Relaxed structures: Hf2VGe2

In Hf2VGe2, every V atom was replaced by Zr or Mo. Each began in the structure of Hf2VGe2, and the atoms and the lattice relaxed within its symmetry.

Hf2VGe2 (P4/mbm), relaxed in LDA (VASP):
{"group": "P4/mbm", "cell": {"a": 6.619, "c": 3.746}, "sites": [["Ge", "4h", 0.1337, 0.3663, 0.5], ["Hf", "4g", 0.1729, 0.6729, 0], ["V", "2b", 0, 0, 0.5]]}

Hf2VGe2 (P4/mbm), relaxed in SG4 (VASP):
{"group": "P4/mbm", "cell": {"a": 6.674, "c": 3.783}, "sites": [["Ge", "4h", 0.1336, 0.3664, 0.5], ["Hf", "4g", 0.1728, 0.6728, 0], ["V", "2b", 0, 0, 0.5]]}

Hf2VGe2 (P4/mbm), relaxed in r2SCAN+SOC (our DFT code):
{"group": "P4/mbm", "cell": {"a": 6.711, "c": 3.805}, "sites": [["Ge", "4h", 0.1332, 0.3668, 0.5], ["Hf", "4g", 0.1733, 0.6733, 0], ["V", "2b", 0, 0, 0.5]]}

Hf2ZrGe2 (P4/mbm), relaxed in SG4 (VASP):
{"group": "P4/mbm", "cell": {"a": 7.121, "c": 3.655}, "sites": [["Ge", "4h", 0.1291, 0.3709, 0.5], ["Hf", "4g", 0.1712, 0.6712, 0], ["Zr", "2b", 0, 0, 0.5]]}

Hf2ZrGe2 (P4/mbm), relaxed in r2SCAN+SOC (our DFT code):
{"group": "P4/mbm", "cell": {"a": 7.162, "c": 3.699}, "sites": [["Ge", "4h", 0.1295, 0.3705, 0.5], ["Hf", "4g", 0.1705, 0.6705, 0], ["Zr", "2b", 0, 0, 0.5]]}

Hf2MoGe2 (P4/mbm), relaxed in LDA (VASP):
{"group": "P4/mbm", "cell": {"a": 6.689, "c": 3.721}, "sites": [["Ge", "4h", 0.132, 0.368, 0.5], ["Hf", "4g", 0.1728, 0.6728, 0], ["Mo", "2b", 0, 0, 0.5]]}

Hf2MoGe2 (P4/mbm), relaxed in SG4 (VASP):
{"group": "P4/mbm", "cell": {"a": 6.732, "c": 3.758}, "sites": [["Ge", "4h", 0.132, 0.368, 0.5], ["Hf", "4g", 0.1728, 0.6728, 0], ["Mo", "2b", 0, 0, 0.5]]}

Hf2MoGe2 (P4/mbm), relaxed in r2SCAN+SOC (our DFT code):
{"group": "P4/mbm", "cell": {"a": 6.772, "c": 3.781}, "sites": [["Ge", "4h", 0.1317, 0.3683, 0.5], ["Hf", "4g", 0.173, 0.673, 0], ["Mo", "2b", 0, 0, 0.5]]}

Hf2MoGe2 (P4/mbm), relaxed in HSE06 (our DFT code):
{"group": "P4/mbm", "cell": {"a": 6.764, "c": 3.788}, "sites": [["Ge", "4h", 0.1314, 0.3686, 0.5], ["Hf", "4g", 0.1735, 0.6735, 0], ["Mo", "2b", 0, 0, 0.5]]}

Hf2ZrGe2 (P4/mbm), held on the lattice of Hf2VGe2, relaxed in r2SCAN (our DFT code):
{"group": "P4/mbm", "cell": {"a": 6.714, "c": 3.807}, "sites": [["Ge", "4h", 0.1275, 0.3725, 0.5], ["Hf", "4g", 0.174, 0.674, 0], ["Zr", "2b", 0, 0, 0.5]]}

Hf2ZrGe2 (P4/mbm), held on the lattice of Hf2VGe2, relaxed in PBEsol (our DFT code):
{"group": "P4/mbm", "cell": {"a": 6.672, "c": 3.782}, "sites": [["Ge", "4h", 0.1276, 0.3724, 0.5], ["Hf", "4g", 0.1744, 0.6744, 0], ["Zr", "2b", 0, 0, 0.5]]}

Hf2ZrGe2 (P4/mbm), held on the lattice of Hf2VGe2, relaxed in SG4 (VASP):
{"group": "P4/mbm", "cell": {"a": 6.674, "c": 3.783}, "sites": [["Ge", "4h", 0.1276, 0.3724, 0.5], ["Hf", "4g", 0.1742, 0.6742, 0], ["Zr", "2b", 0, 0, 0.5]]}

Hf2ZrGe2 (P4/mbm), held on the lattice of Hf2VGe2, relaxed in r2SCAN+SOC (our DFT code):
{"group": "P4/mbm", "cell": {"a": 6.711, "c": 3.805}, "sites": [["Ge", "4h", 0.1276, 0.3724, 0.5], ["Hf", "4g", 0.1738, 0.6738, 0], ["Zr", "2b", 0, 0, 0.5]]}
